Relaxed structures from a DFT study of interstitial Cl in MoSi2 (P6222)

They can include metastable forms and reference structures, such as a clean host or a free molecule. Learned potentials proposed many of the starting structures, and made any amorphous part.

A periodic cell (ClMo24Si48, charge -1), relaxed in r2SCAN:
73
Lattice="0 -7.9397 -6.5772 0 -7.9397 6.5772 -9.1679 0 -6.5772" pbc="T T T"
Si -8.044 -8.579 -10.956
Mo -8.244 -5.879 -10.691
Mo -8.032 -9.916 -8.772
Si -8.078 -7.298 -8.72
Mo -5.728 -5.92 -8.712
Si -8.03 -4.555 -8.691
Si -5.748 -8.705 -8.621
Si -6.889 -12.874 -6.974
Si -9.166 -14.58 -6.587
Mo -9.155 -11.913 -6.621
Mo -2.306 -7.947 -6.581
Si -4.572 -6.642 -6.585
Si -6.896 -5.26 -6.555
Mo -4.596 -3.957 -6.554
Si -6.877 -2.675 -6.611
Mo -4.605 -11.874 -6.545
Si -6.893 -10.526 -6.537
Si -4.566 -9.252 -6.546
Mo -6.89 -7.945 -6.539
Cl -6.61 -14.4 -5.48
Si -8.027 -11.287 -4.382
Si -3.397 -11.256 -4.389
Mo -5.723 -9.898 -4.377
Mo -1.155 -9.929 -4.384
Si -8.064 -8.608 -4.383
Si -3.445 -8.593 -4.385
Si -5.709 -7.284 -4.41
Si -1.16 -7.279 -4.386
Mo -8.039 -5.961 -4.41
Mo -3.443 -5.965 -4.418
Si -5.752 -4.611 -4.387
Si -1.193 -4.624 -4.352
Si -8.003 -3.285 -4.423
Si -3.429 -3.348 -4.376
Mo -5.735 -1.977 -4.36
Si -5.697 -12.436 -4.26
Si -5.418 -15.407 -3.985
Mo -8.114 -9.973 -2.259
Si -5.639 -8.611 -2.271
Mo -5.692 -5.961 -2.257
Si -8.127 -4.587 -2.341
Si -3.459 -15.251 -2.187
Mo -1.177 -13.908 -2.219
Si -3.428 -12.57 -2.185
Si -1.202 -11.257 -2.186
Si -5.773 -11.23 -2.157
Mo -3.421 -9.95 -2.215
Si -1.126 -8.601 -2.202
Si -8.086 -7.315 -2.244
Si -3.421 -7.303 -2.226
Si -3.431 -4.643 -2.18
Si -5.754 -3.321 -2.207
Si -1.188 -3.328 -2.192
Mo -3.441 -1.999 -2.182
Mo -1.249 -5.978 -2.109
Mo -6.888 -8.161 -0.282
Si -4.452 -6.689 -0.117
Si -2.295 -13.213 0
Si -2.307 -10.622 -0.003
Si -4.597 -9.253 -0.02
Si -0.024 -9.244 -0.009
Mo -2.278 -7.989 0.006
Si -0.014 -6.654 0.003
Si -2.31 -5.242 0.019
Mo -0.02 -3.966 0.025
Si -2.291 -2.667 -0.012
Si -0.022 -1.314 -0.01
Mo -1.167 -9.95 2.159
Si -3.384 -8.677 2.159
Si -1.141 -7.307 2.18
Mo -3.428 -5.976 2.178
Si -1.177 -4.624 2.191
Si -1.145 -8.613 4.382

A periodic cell (ClMo24Si48, charge +1), relaxed in r2SCAN:
73
Lattice="0 -7.9397 -6.5772 0 -7.9397 6.5772 -9.1679 0 -6.5772" pbc="T T T"
Si -8.071 -8.597 -10.934
Mo -8.247 -5.863 -10.705
Mo -8.033 -9.952 -8.746
Si -8.094 -7.304 -8.716
Mo -5.729 -5.937 -8.719
Si -8.034 -4.557 -8.692
Si -5.756 -8.679 -8.646
Si -6.824 -12.848 -6.967
Mo -9.143 -11.958 -6.574
Si -4.572 -9.249 -6.551
Mo -2.312 -7.951 -6.579
Mo -6.889 -7.946 -6.552
Si -4.574 -6.644 -6.582
Si -6.901 -5.265 -6.56
Mo -4.595 -3.959 -6.562
Si -6.883 -2.693 -6.618
Mo -4.586 -11.883 -6.546
Si -6.883 -10.511 -6.509
Cl -6.679 -14.4 -5.509
Si -8.013 -11.28 -4.371
Si -3.391 -11.256 -4.386
Mo -5.719 -9.896 -4.374
Mo -1.152 -9.936 -4.385
Si -8.061 -8.605 -4.379
Si -3.449 -8.596 -4.385
Si -5.714 -7.286 -4.414
Si -1.174 -7.289 -4.377
Mo -8.033 -5.963 -4.406
Mo -3.445 -5.964 -4.412
Si -5.758 -4.615 -4.396
Si -8.012 -3.287 -4.413
Si -3.434 -3.338 -4.378
Mo -5.756 -1.938 -4.384
Si -5.694 -12.429 -4.251
Si -1.214 -4.619 -4.332
Si -5.4 -15.346 -4.049
Si -5.634 -8.607 -2.271
Mo -5.699 -5.959 -2.254
Si -8.126 -4.616 -2.33
Si -3.456 -15.237 -2.182
Mo -1.179 -13.912 -2.222
Si -3.426 -12.567 -2.187
Si -1.193 -11.267 -2.173
Si -5.764 -11.226 -2.156
Mo -8.096 -9.966 -2.249
Mo -3.411 -9.948 -2.214
Si -1.124 -8.613 -2.198
Si -8.09 -7.317 -2.239
Si -3.415 -7.304 -2.229
Si -3.423 -4.641 -2.183
Si -5.739 -3.314 -2.229
Si -1.191 -3.326 -2.185
Mo -3.473 -1.989 -2.197
Mo -1.238 -5.972 -2.115
Mo -6.867 -8.175 -0.264
Si -4.441 -6.693 -0.123
Si -0.037 -14.599 -0.02
Si -2.302 -13.219 0.002
Si -2.3 -10.626 0.001
Si -4.582 -9.257 -0.03
Si -0.023 -9.252 0.001
Mo -2.267 -7.984 0.001
Si -0.013 -6.653 0.006
Si -2.3 -5.246 0.016
Mo -0.017 -3.967 0.028
Si -2.293 -2.663 -0.011
Si -0.031 -1.319 -0.007
Si -3.379 -8.666 2.139
Mo -1.175 -9.942 2.174
Si -1.139 -7.305 2.18
Mo -3.428 -5.969 2.172
Si -1.171 -4.622 2.194
Si -1.144 -8.609 4.38

A periodic cell (ClMo24Si48, atomic moments summing to 0.7 μB), relaxed in r2SCAN:
73
Lattice="0 -7.9397 -6.5772 0 -7.9397 6.5772 -9.1679 0 -6.5772" pbc="T T T"
Si -8.059 -8.589 -10.946
Mo -8.244 -5.866 -10.709
Mo -8.035 -9.934 -8.761
Si -8.084 -7.299 -8.723
Mo -5.728 -5.929 -8.712
Si -8.033 -4.557 -8.694
Si -5.754 -8.699 -8.63
Si -6.864 -12.866 -6.965
Mo -9.152 -11.933 -6.595
Mo -2.308 -7.949 -6.579
Si -4.573 -6.642 -6.582
Si -6.899 -5.262 -6.558
Mo -4.596 -3.959 -6.559
Si -6.881 -2.686 -6.616
Mo -4.598 -11.879 -6.548
Si -6.889 -10.52 -6.526
Si -4.568 -9.25 -6.546
Mo -6.889 -7.943 -6.547
Cl -6.624 -14.405 -5.487
Si -8.021 -11.28 -4.377
Si -3.395 -11.256 -4.388
Mo -5.723 -9.896 -4.376
Mo -1.153 -9.932 -4.385
Si -8.064 -8.605 -4.382
Si -3.447 -8.594 -4.384
Si -5.712 -7.285 -4.412
Si -1.167 -7.283 -4.381
Mo -8.037 -5.962 -4.407
Mo -3.445 -5.964 -4.414
Si -5.756 -4.613 -4.393
Si -8.009 -3.287 -4.419
Si -3.432 -3.342 -4.377
Mo -5.746 -1.96 -4.376
Si -5.697 -12.432 -4.256
Si -1.204 -4.62 -4.343
Si -5.403 -15.385 -4.004
Mo -8.104 -9.969 -2.253
Si -5.638 -8.609 -2.271
Mo -5.697 -5.958 -2.256
Si -8.126 -4.6 -2.334
Si -3.455 -15.244 -2.183
Mo -1.178 -13.911 -2.219
Si -3.427 -12.568 -2.186
Si -1.198 -11.262 -2.18
Si -5.768 -11.229 -2.157
Mo -3.417 -9.948 -2.214
Si -1.125 -8.605 -2.2
Si -8.087 -7.316 -2.24
Si -3.417 -7.302 -2.228
Si -3.427 -4.641 -2.181
Si -5.749 -3.32 -2.218
Si -1.189 -3.325 -2.189
Mo -3.457 -1.993 -2.188
Mo -1.238 -5.972 -2.117
Mo -6.879 -8.17 -0.27
Si -4.445 -6.687 -0.122
Si -0.014 -14.592 -0.016
Si -2.299 -13.216 0.002
Si -2.304 -10.624 -0.001
Si -4.59 -9.254 -0.025
Si -0.024 -9.248 -0.004
Mo -2.273 -7.986 0.004
Si -0.013 -6.654 0.003
Si -2.304 -5.245 0.017
Mo -0.019 -3.968 0.026
Si -2.293 -2.666 -0.012
Si -0.027 -1.319 -0.01
Si -3.381 -8.672 2.148
Mo -1.173 -9.944 2.166
Si -1.14 -7.305 2.18
Mo -3.427 -5.972 2.176
Si -1.174 -4.624 2.193
Si -1.145 -8.611 4.381

A periodic cell (ClMo24Si48, charge +1), relaxed in r2SCAN:
73
Lattice="0 -7.9397 -6.5772 0 -7.9397 6.5772 -9.1679 0 -6.5772" pbc="T T T"
Si -8.355 -8.352 -11.327
Cl -6.937 -9.039 -9.89
Mo -5.75 -5.972 -8.802
Si -8.018 -4.605 -8.76
Si -8.171 -7.183 -8.626
Mo -8.252 -10.057 -8.492
Si -5.492 -8.388 -8.427
Si -6.903 -13.236 -6.571
Mo -2.314 -7.959 -6.558
Si -4.593 -6.631 -6.572
Si -6.912 -5.296 -6.569
Mo -4.594 -4.07 -6.638
Si -6.89 -2.716 -6.624
Mo -4.606 -11.913 -6.538
Si -6.907 -10.664 -6.516
Si -4.569 -9.321 -6.451
Mo -6.924 -7.93 -6.51
Mo -5.544 -2.114 -4.646
Si -5.639 -15.135 -4.5
Si -5.779 -12.549 -4.37
Si -8.045 -11.278 -4.373
Si -3.425 -11.274 -4.363
Mo -5.758 -9.94 -4.361
Mo -1.118 -9.922 -4.374
Si -8.076 -8.604 -4.35
Si -3.476 -8.597 -4.354
Si -5.735 -7.294 -4.379
Mo -8.068 -5.968 -4.37
Mo -3.469 -5.975 -4.371
Si -5.762 -4.653 -4.381
Si -1.199 -4.641 -4.354
Si -8.036 -3.368 -4.394
Si -3.428 -3.354 -4.422
Mo -8.055 -13.899 -4.337
Si -1.258 -7.253 -4.311
Si -3.4 -15.195 -2.236
Mo -1.176 -13.919 -2.195
Si -3.43 -12.585 -2.196
Si -5.769 -11.279 -2.187
Mo -8.051 -9.941 -2.21
Mo -3.445 -9.945 -2.206
Si -5.723 -8.602 -2.215
Si -1.154 -8.599 -2.155
Si -8.082 -7.299 -2.181
Si -3.482 -7.295 -2.181
Mo -5.747 -5.969 -2.196
Mo -1.213 -5.928 -2.159
Si -8.032 -4.655 -2.168
Si -3.47 -4.618 -2.183
Si -5.783 -3.357 -2.163
Si -1.227 -3.329 -2.192
Mo -3.518 -1.976 -2.175
Si -1.217 -11.304 -2.126
Si -4.55 -9.222 -0.087
Mo -6.877 -7.936 -0.051
Si -0.094 -1.397 -0.122
Si -0.03 -14.563 0.002
Si -2.325 -13.229 0.011
Si -2.316 -10.652 0.014
Mo -2.321 -7.932 0.012
Si -4.569 -6.624 -0.033
Si -2.328 -5.254 0.009
Mo -0.03 -3.97 -0.011
Si -2.314 -2.684 0.015
Mo -0.052 -12.017 0.091
Si -0.101 -9.217 0.096
Si -0.059 -6.621 0.05
Mo -1.192 -9.944 2.217
Si -3.48 -8.601 2.181
Si -1.171 -7.296 2.199
Mo -3.431 -5.935 2.176
Si -1.168 -4.622 2.21
Si -1.163 -8.595 4.37

A periodic cell (ClMo24Si48, charge +1), relaxed in r2SCAN:
73
Lattice="0 -7.9397 -6.5772 0 -7.9397 6.5772 -9.1679 0 -6.5772" pbc="T T T"
Si -8.026 -8.635 -11.022
Si -7.808 -4.504 -8.985
Si -7.962 -7.427 -8.925
Mo -8.002 -9.98 -8.827
Si -5.665 -8.613 -8.8
Mo -5.724 -5.942 -8.791
Cl -9.065 -5.72 -7.479
Si -9.153 -14.592 -6.618
Si -6.873 -13.221 -6.6
Mo -9.163 -11.931 -6.612
Si -6.84 -10.62 -6.633
Si -4.574 -9.263 -6.606
Mo -6.842 -7.999 -6.638
Mo -2.286 -7.957 -6.633
Si -4.574 -6.671 -6.631
Si -6.842 -2.641 -6.597
Si -9.154 -1.288 -6.6
Si -6.755 -5.205 -6.527
Mo -9.103 -3.783 -6.42
Si -9.109 -7.223 -6.066
Si -8.02 -11.222 -4.498
Si -1.136 -7.36 -4.498
Mo -3.518 -5.952 -4.502
Si -1.212 -4.626 -4.473
Si -5.719 -15.229 -4.412
Mo -8.011 -13.911 -4.427
Si -5.745 -12.559 -4.41
Si -3.413 -11.267 -4.421
Mo -5.732 -9.933 -4.428
Mo -1.175 -9.918 -4.399
Si -7.959 -8.632 -4.359
Si -3.453 -8.602 -4.435
Si -5.703 -7.286 -4.427
Mo -7.964 -5.96 -4.357
Si -5.696 -4.625 -4.392
Si -7.936 -3.315 -4.361
Si -3.419 -3.321 -4.419
Mo -5.702 -1.976 -4.408
Mo -1.344 -6.056 -2.487
Si -1.117 -8.594 -2.258
Si -3.513 -7.308 -2.287
Si -3.467 -15.246 -2.223
Mo -1.143 -13.897 -2.209
Si -3.416 -12.56 -2.221
Si -1.173 -11.273 -2.245
Si -5.69 -11.216 -2.205
Mo -8.016 -9.95 -2.248
Mo -3.45 -9.931 -2.228
Si -5.708 -8.592 -2.235
Si -8.042 -7.301 -2.212
Mo -5.723 -5.962 -2.204
Si -7.982 -4.637 -2.198
Si -3.457 -4.636 -2.248
Si -1.179 -3.367 -2.245
Si -5.734 -3.335 -2.221
Mo -3.434 -2.003 -2.226
Si -0.041 -9.42 -0.146
Si -2.309 -13.217 -0.05
Mo -4.556 -11.879 -0.036
Si -2.304 -10.626 -0.04
Si -4.593 -9.247 -0.049
Mo -6.874 -7.948 -0.033
Mo -2.288 -7.937 -0.042
Si -4.584 -6.657 -0.037
Si -2.38 -5.273 -0.04
Mo -4.588 -3.975 -0.013
Si -2.276 -2.677 -0.041
Mo -1.141 -9.92 2.143
Si -3.48 -8.619 2.141
Mo -3.45 -5.963 2.179
Si -1.167 -4.645 2.174
Si -1.319 -7.329 2.335
Si -1.111 -8.649 4.393

A periodic cell (ClMo24Si48, charge -1), relaxed in r2SCAN:
73
Lattice="0 -7.9397 -6.5772 0 -7.9397 6.5772 -9.1679 0 -6.5772" pbc="T T T"
Si -8.121 -8.679 -10.992
Si -7.848 -7.296 -8.87
Si -5.685 -8.615 -8.76
Mo -5.739 -5.959 -8.794
Si -8.012 -4.665 -8.798
Mo -7.861 -9.972 -8.602
Si -9.163 -1.228 -6.763
Mo -2.321 -7.886 -6.714
Si -6.87 -13.261 -6.561
Si -4.593 -9.233 -6.616
Si -9.148 -6.589 -6.556
Si -4.597 -6.635 -6.584
Si -6.909 -5.298 -6.576
Si -6.944 -2.727 -6.559
Mo -9.163 -11.944 -6.511
Si -6.803 -10.675 -6.544
Mo -6.876 -7.902 -6.546
Mo -4.643 -4.045 -6.511
Si -9.103 -9.358 -6.427
Mo -1.195 -9.944 -4.885
Si -3.47 -8.638 -4.491
Si -1.173 -7.347 -4.458
Si -5.754 -15.244 -4.4
Mo -8.021 -13.908 -4.403
Si -5.728 -12.574 -4.386
Si -7.986 -11.293 -4.38
Si -3.465 -11.235 -4.444
Mo -5.729 -9.946 -4.439
Si -8.035 -8.561 -4.368
Si -5.704 -7.312 -4.387
Mo -3.457 -6.013 -4.39
Mo -8.047 -5.949 -4.364
Si -1.211 -4.672 -4.411
Si -5.807 -4.64 -4.379
Si -3.451 -3.366 -4.4
Mo -5.792 -2.002 -4.394
Si -8.16 -3.243 -4.341
Cl -1.719 -9.775 -2.728
Mo -1.179 -6.003 -2.266
Si -1.184 -3.364 -2.258
Si -3.51 -15.207 -2.223
Mo -1.149 -13.859 -2.245
Si -3.452 -12.522 -2.212
Si -0.715 -11.484 -2.157
Si -5.837 -11.292 -2.168
Mo -8.045 -9.937 -2.247
Si -5.803 -8.61 -2.185
Si -3.493 -7.373 -2.2
Si -8.069 -7.288 -2.201
Mo -5.731 -6 -2.208
Si -7.841 -4.658 -2.181
Si -3.438 -4.681 -2.228
Si -5.714 -3.341 -2.198
Mo -3.475 -2.015 -2.247
Mo -3.773 -9.961 -1.985
Si -0.671 -8.28 -1.738
Si -2.351 -2.785 -0.188
Mo -0.026 -4.06 -0.117
Si -0.017 -14.57 -0.001
Si -2.344 -13.241 -0.039
Si -2.34 -10.662 0.02
Mo -6.924 -7.924 0.002
Si -4.591 -6.65 -0.015
Si -2.324 -5.336 -0.03
Mo -4.588 -4.03 -0.03
Si -4.704 -9.206 0.09
Mo -2.331 -7.929 0.06
Si -1.196 -4.6 2.12
Mo -1.172 -9.944 2.193
Si -3.49 -8.601 2.204
Si -1.14 -7.272 2.169
Mo -3.476 -5.969 2.188
Si -1.152 -8.585 4.319

A periodic cell (ClMo24Si48, atomic moments summing to 0.7 μB), relaxed in r2SCAN:
73
Lattice="0 -7.9397 -6.5772 0 -7.9397 6.5772 -9.1679 0 -6.5772" pbc="T T T"
Si -8.37 -8.385 -11.336
Cl -6.93 -8.993 -9.878
Mo -5.742 -5.972 -8.798
Si -8.014 -4.611 -8.762
Si -8.165 -7.188 -8.631
Mo -8.252 -10.062 -8.492
Si -5.463 -8.41 -8.402
Si -6.907 -13.236 -6.574
Mo -2.315 -7.941 -6.56
Si -4.589 -6.632 -6.57
Si -6.908 -5.297 -6.567
Mo -4.589 -4.077 -6.64
Si -6.887 -2.712 -6.621
Mo -4.609 -11.915 -6.541
Si -6.908 -10.655 -6.522
Mo -6.928 -7.928 -6.506
Si -4.555 -9.319 -6.442
Mo -5.562 -2.119 -4.645
Si -5.646 -15.135 -4.495
Si -5.783 -12.554 -4.369
Si -8.045 -11.283 -4.375
Si -3.428 -11.274 -4.365
Mo -5.757 -9.944 -4.357
Mo -1.147 -9.926 -4.397
Si -3.479 -8.592 -4.352
Si -5.738 -7.29 -4.38
Mo -8.068 -5.966 -4.371
Mo -3.477 -5.971 -4.363
Si -5.761 -4.646 -4.381
Si -1.205 -4.641 -4.355
Si -8.032 -3.351 -4.389
Si -3.433 -3.348 -4.417
Mo -8.063 -13.905 -4.338
Si -8.075 -8.601 -4.349
Si -1.258 -7.257 -4.324
Si -3.399 -15.194 -2.226
Mo -1.17 -13.917 -2.2
Si -3.426 -12.586 -2.198
Si -5.77 -11.285 -2.185
Mo -8.051 -9.942 -2.213
Mo -3.447 -9.941 -2.204
Si -5.726 -8.599 -2.213
Si -1.157 -8.607 -2.16
Si -8.078 -7.294 -2.179
Si -3.484 -7.295 -2.179
Mo -5.748 -5.967 -2.197
Mo -1.214 -5.935 -2.162
Si -8.035 -4.646 -2.167
Si -3.469 -4.618 -2.186
Si -5.787 -3.341 -2.171
Si -1.222 -3.329 -2.192
Mo -3.488 -1.982 -2.161
Si -1.212 -11.296 -2.137
Si -4.553 -9.224 -0.081
Si -0.102 -1.396 -0.127
Si -0.034 -14.567 0.007
Si -2.324 -13.236 0.008
Si -2.316 -10.658 0.012
Mo -6.872 -7.932 -0.048
Mo -2.323 -7.933 0.013
Si -4.571 -6.626 -0.03
Si -0.057 -6.622 0.047
Si -2.328 -5.257 0.008
Mo -0.025 -3.975 -0.013
Si -2.313 -2.689 0.012
Mo -0.053 -12.02 0.093
Si -0.1 -9.218 0.092
Mo -1.194 -9.943 2.212
Si -3.485 -8.604 2.188
Si -1.17 -7.296 2.196
Mo -3.431 -5.939 2.175
Si -1.169 -4.619 2.21
Si -1.16 -8.59 4.367

A periodic cell (ClMo54Si108, charge -1), relaxed in r2SCAN:
163
Lattice="0 0 13.1544 13.7519 0 0 6.876 11.9095 0" pbc="T T T"
Si 4.549 1.263 0.026
Si 13.743 1.286 0.02
Si 11.478 2.686 0.031
Mo 9.196 4.024 0.048
Mo 13.72 4.001 0.026
Si 6.908 5.338 0.05
Si 11.466 5.287 0.01
Si 16.038 5.292 -0.001
Si 4.584 6.626 0.005
Si 9.189 6.643 0.005
Si 13.753 6.644 0.004
Si 9.167 9.249 0.004
Si 13.762 9.232 0.008
Si 18.358 9.22 0.009
Si 6.885 10.603 0.011
Si 16.088 10.572 0.039
Mo 18.362 11.891 0.024
Si 9.264 1.265 0.056
Si 2.212 2.728 0.098
Mo 4.562 4.011 0.066
Mo 9.135 11.848 0.066
Mo 13.787 11.879 0.065
Si 6.98 2.566 0.161
Si 3.453 0.634 2.188
Si 8.082 0.634 2.214
Si 12.63 0.648 2.209
Mo 5.734 1.977 2.2
Mo 10.339 1.981 2.207
Mo 14.874 1.992 2.205
Si 3.403 3.332 2.214
Si 12.586 3.328 2.214
Si 8.038 3.353 2.23
Si 5.765 4.637 2.19
Si 10.357 4.637 2.205
Si 14.905 4.64 2.2
Mo 8.041 5.971 2.207
Mo 12.604 5.97 2.199
Mo 17.172 5.971 2.206
Si 5.711 7.301 2.197
Si 10.303 7.297 2.194
Si 14.883 7.29 2.197
Si 8.053 8.587 2.195
Si 12.625 8.582 2.19
Si 17.212 8.588 2.2
Mo 5.734 9.911 2.195
Mo 10.317 9.903 2.194
Mo 14.92 9.909 2.201
Si 7.987 11.245 2.206
Si 12.57 11.235 2.191
Si 17.197 11.249 2.218
Si 5.719 0.627 4.339
Mo 3.409 1.978 4.344
Si 5.741 3.341 4.334
Si 1.107 0.643 4.38
Si 10.3 0.653 4.406
Mo 8.048 1.99 4.352
Mo 12.601 1.985 4.394
Si 10.344 3.327 4.389
Si 14.898 3.328 4.384
Si 3.387 4.641 4.366
Si 8.012 4.646 4.388
Si 12.585 4.631 4.394
Mo 5.746 5.976 4.353
Mo 10.322 5.963 4.388
Mo 14.884 5.963 4.391
Si 8.04 7.3 4.383
Si 12.626 7.296 4.386
Si 17.212 7.3 4.387
Si 5.712 8.588 4.387
Si 10.298 8.588 4.379
Si 14.875 8.581 4.388
Mo 8.014 9.917 4.38
Mo 12.597 9.904 4.353
Mo 17.199 9.919 4.395
Si 10.321 11.242 4.362
Si 14.942 11.238 4.376
Si 19.495 11.252 4.394
Si 4.526 1.22 6.41
Si 6.92 2.751 6.41
Si 2.279 2.677 6.539
Mo 4.566 4.036 6.463
Si 11.45 10.579 6.547
Mo 9.141 11.89 6.544
Mo 13.757 11.859 6.476
Si 9.142 1.282 6.596
Si 13.74 1.294 6.575
Si 11.453 2.667 6.58
Mo 9.185 3.983 6.561
Mo 13.744 3.975 6.574
Si 6.876 5.303 6.565
Si 11.465 5.277 6.578
Si 16.045 5.276 6.57
Si 4.577 6.626 6.556
Si 9.177 6.647 6.567
Si 13.751 6.645 6.58
Mo 6.875 7.943 6.577
Mo 11.464 7.947 6.576
Mo 16.044 7.941 6.583
Si 9.165 9.241 6.568
Si 18.333 9.239 6.581
Si 13.758 9.264 6.561
Si 6.869 10.603 6.577
Si 16.028 10.607 6.579
Mo 18.333 11.908 6.585
Mo 5.706 1.983 8.291
Si 3.421 0.689 8.715
Mo 14.886 1.984 8.735
Si 3.415 3.286 8.673
Si 7.969 3.256 8.73
Si 5.737 4.593 8.705
Mo 8.046 5.968 8.749
Si 5.707 7.279 8.749
Si 12.574 11.29 8.701
Si 12.63 0.641 8.765
Si 7.919 0.742 8.811
Mo 10.306 1.988 8.768
Si 12.578 3.325 8.761
Si 10.333 4.615 8.762
Si 14.922 4.609 8.769
Mo 3.432 5.934 8.772
Mo 12.609 5.965 8.77
Si 10.302 7.303 8.759
Si 14.879 7.295 8.765
Si 8.043 8.592 8.761
Si 12.633 8.607 8.757
Si 17.216 8.581 8.768
Mo 5.731 9.917 8.768
Mo 10.306 9.925 8.763
Mo 14.907 9.935 8.79
Si 8.009 11.263 8.766
Si 17.152 11.268 8.77
Cl 5.183 2.16 10.444
Si 8.232 4.629 10.861
Mo 5.739 5.957 10.928
Si 8.054 7.294 10.949
Mo 12.618 9.946 10.946
Si 10.311 11.305 10.947
Si 6.205 0.434 10.976
Si 1.065 0.626 10.984
Si 10.367 0.646 10.975
Mo 12.602 1.986 10.961
Si 10.395 3.311 10.993
Si 14.843 3.328 10.979
Si 3.39 4.565 10.963
Si 12.594 4.635 10.962
Mo 10.342 5.976 10.954
Mo 14.895 5.965 10.957
Si 12.645 7.3 10.956
Si 17.22 7.269 10.953
Si 5.728 8.581 10.954
Si 10.29 8.612 10.956
Si 14.893 8.584 10.957
Mo 8.017 9.921 10.955
Mo 17.234 9.895 10.972
Si 15.13 11.238 10.981
Si 19.5 11.24 10.965
Mo 8.217 1.954 11.133
Mo 3.122 1.975 11.171
Si 6.234 3.659 11.435
Mo 6.886 7.92 13.149
Mo 16.054 7.933 13.15
Mo 11.47 7.951 13.136
Si 11.448 10.605 13.143

A periodic cell (ClMo54Si108, charge +1), relaxed in r2SCAN:
163
Lattice="0 0 13.1544 13.7519 0 0 6.876 11.9095 0" pbc="T T T"
Si 9.16 1.28 0.017
Mo 9.179 3.958 0.007
Si 9.168 6.638 0
Mo 6.885 7.927 0
Mo 13.767 11.903 0.004
Si 12.298 3.566 1.813
Mo 1.362 1.865 1.931
Si 3.489 0.621 2.136
Si 15.033 4.732 2.058
Si 8.051 0.638 2.206
Si 12.622 0.597 2.174
Mo 5.735 1.977 2.198
Mo 10.362 1.994 2.195
Si 3.441 3.317 2.16
Si 7.993 3.306 2.189
Si 5.759 4.615 2.182
Mo 3.478 5.982 2.169
Mo 8.02 5.955 2.196
Mo 12.589 5.983 2.211
Si 5.722 7.298 2.188
Si 10.294 7.303 2.198
Si 14.881 7.325 2.189
Si 8.049 8.588 2.186
Si 12.625 8.603 2.184
Si 17.221 8.596 2.184
Mo 5.73 9.911 2.192
Mo 10.326 9.915 2.199
Mo 14.905 9.924 2.192
Si 8.026 11.229 2.176
Si 12.596 11.249 2.184
Si 17.176 11.259 2.199
Si 10.227 4.667 2.258
Cl 13.715 2.887 3.261
Si 3.517 4.662 4.328
Si 1.122 0.61 4.404
Si 5.7 0.64 4.373
Si 10.263 0.614 4.447
Mo 3.393 1.997 4.388
Mo 8.019 1.975 4.381
Si 5.759 3.307 4.388
Si 10.318 3.318 4.417
Si 7.993 4.614 4.396
Mo 5.732 5.954 4.383
Mo 10.275 5.983 4.411
Mo 14.917 5.976 4.365
Si 8.031 7.3 4.389
Si 12.625 7.328 4.387
Si 17.212 7.3 4.379
Si 5.703 8.586 4.391
Si 10.283 8.598 4.394
Si 14.879 8.6 4.392
Mo 8.022 9.913 4.386
Mo 12.599 9.925 4.386
Mo 17.179 9.912 4.379
Si 14.908 11.248 4.394
Si 19.479 11.223 4.404
Si 10.326 11.262 4.378
Si 12.478 4.74 4.523
Mo 12.396 1.853 4.656
Si 15.176 3.538 4.721
Si 13.737 1.243 6.635
Si 4.591 1.283 6.563
Si 9.149 1.274 6.599
Si 6.87 2.659 6.583
Mo 4.578 3.958 6.571
Mo 9.137 3.971 6.598
Mo 13.727 3.986 6.627
Si 6.867 5.264 6.584
Si 11.407 5.297 6.633
Si 16.052 5.288 6.589
Si 4.584 6.637 6.578
Si 9.143 6.647 6.593
Si 13.739 6.638 6.587
Mo 6.868 7.926 6.575
Mo 11.456 7.941 6.581
Mo 16.037 7.92 6.575
Si 9.16 9.229 6.585
Si 13.745 9.238 6.582
Si 18.324 9.232 6.593
Si 6.867 10.578 6.591
Si 11.451 10.599 6.579
Si 16.038 10.59 6.594
Mo 9.168 11.889 6.595
Mo 13.738 11.902 6.572
Si 2.343 2.582 6.696
Si 11.384 2.69 6.67
Mo 18.299 11.817 6.659
Si 3.47 0.624 8.772
Si 8.027 0.631 8.775
Si 12.618 0.612 8.781
Mo 1.146 1.963 8.788
Mo 5.734 1.968 8.766
Mo 10.291 1.972 8.791
Si 3.439 3.318 8.786
Si 7.988 3.304 8.779
Si 12.571 3.307 8.797
Si 5.75 4.608 8.764
Si 10.308 4.615 8.785
Si 14.922 4.616 8.767
Mo 3.445 5.942 8.765
Mo 8.015 5.943 8.775
Mo 12.589 5.95 8.785
Si 5.709 7.277 8.773
Si 10.29 7.281 8.778
Si 14.873 7.285 8.77
Si 8.033 8.57 8.772
Si 12.621 8.578 8.771
Si 17.21 8.572 8.77
Mo 5.738 9.885 8.791
Mo 10.317 9.906 8.77
Mo 14.887 9.908 8.774
Si 7.998 11.229 8.776
Si 12.588 11.24 8.766
Si 17.147 11.226 8.789
Mo 3.461 1.972 10.94
Mo 12.607 1.962 10.943
Si 10.313 3.32 10.941
Si 14.937 3.307 10.931
Si 3.445 4.615 10.944
Mo 14.917 5.951 10.946
Mo 8.016 9.886 10.944
Si 10.357 11.228 10.943
Si 1.135 0.614 10.951
Si 5.725 0.631 10.957
Si 10.281 0.624 10.958
Mo 8.019 1.969 10.967
Si 5.765 3.304 10.951
Si 8.003 4.608 10.968
Si 12.584 4.615 10.961
Mo 5.738 5.942 10.958
Mo 10.307 5.943 10.966
Si 8.044 7.277 10.959
Si 12.633 7.287 10.959
Si 17.215 7.28 10.952
Si 5.72 8.569 10.96
Si 10.294 8.574 10.961
Si 14.883 8.578 10.96
Mo 12.618 9.908 10.959
Mo 17.188 9.906 10.963
Si 14.917 11.24 10.965
Si 19.508 11.228 10.956
Si 11.401 2.568 13.024
Si 13.766 1.248 13.101
Si 4.604 1.276 13.134
Si 2.37 2.689 13.062
Si 6.884 2.659 13.148
Mo 4.619 3.971 13.13
Mo 13.783 3.99 13.094
Si 6.886 5.264 13.149
Si 11.454 5.298 13.135
Si 16.099 5.297 13.099
Si 4.61 6.646 13.14
Si 13.768 6.64 13.143
Mo 16.05 7.94 13.149
Si 9.181 9.233 13.14
Si 13.76 9.238 13.149
Si 18.345 9.227 13.146
Si 6.887 10.579 13.143
Si 11.465 10.593 13.139
Mo 9.203 11.82 13.073
Mo 18.337 11.887 13.132
Mo 11.467 7.921 13.153
Si 16.053 10.597 13.153
